Crystal record: IrTi4Al5 (P4/mmm)

This crystal was derived from IrCo4Al5 (P4/mmm) by replacing Co by Ti.

We optimised the atoms and lattice with plane-wave r2SCAN, keeping the symmetry. For comparison we relaxed it with the hybrid HSE06, PBEsol and the machine-learned potential PET-OMat-S.

Computing times, on virtual CPUs of a shared AMD EPYC server
Method | k-points | One run
r2SCAN | 10×10×2 | 42 s on 1 CPU
PBEsol | 10×10×2 | 32 s on 1 CPU
r2SCAN+rVV10 | 10×10×2 | 32 s on 1 CPU
HSEsol | 10×10×2 | 60 s on 4 CPUs
HSE06 | 10×10×2 | 60 s on 4 CPUs
PET-OMat-S | n/a | under 1 s on 1 CPU
One run is the wall time to compute the 10-atom cell from scratch, at fixed geometry with those k-points, plus any analysis of its bands, orbitals and charges, which differs between methods.

The cell's proportions changed by 36% as it relaxed. HSE06 tends to make a metal's bands too wide and its moments too large, so a GGA is often nearer to measurement. The density of states is a broadened average over interpolated bands, and can be 20% or more from the value at the Fermi level itself.

data_IrTi4Al5
_symmetry_space_group_name_H-M 'P4/mmm'
_symmetry_Int_Tables_number 123
_cell_length_a 2.852
_cell_length_b 2.852
_cell_length_c 19.263
_cell_angle_alpha 90
_cell_angle_beta 90
_cell_angle_gamma 90
loop_
_atom_site_label
_atom_site_fract_x
_atom_site_fract_y
_atom_site_fract_z
Al1 0.5 0.5 0.5
Al2 0.5 0.5 0.0823
Al3 0.5 0.5 0.2908
Ti1 0 0 0.1867
Ti2 0 0 0.3959
Ir1 0 0 0

At 0 K, PBEsol finds no imaginary vibration at the zone centre.

Property | r2SCAN | HSE06 | PBEsol | PET-OMat-S
Formation energy (eV/atom) | −0.558 | −0.581 | −0.504 | −0.508
Volume per atom (Å³) | 15.67 | 15.63 | 15.43 | 15.85
Bulk modulus (GPa) | 134 | n/a | 133 | 121
Density of states at E_F (states/eV per atom) | 0.75 | 0.54 | 0.81 | n/a
Shear modulus (GPa) | 83 | n/a | 80 | 70
Debye temperature from elasticity (K) | 514 | n/a | 502 | 473
Highest phonon at Γ (cm⁻¹) | n/a | 386 | 379 | 358

It has no band gap in r2SCAN, and the states at the Fermi level are mainly Ti d. It has none in HSEsol or HSE06 either.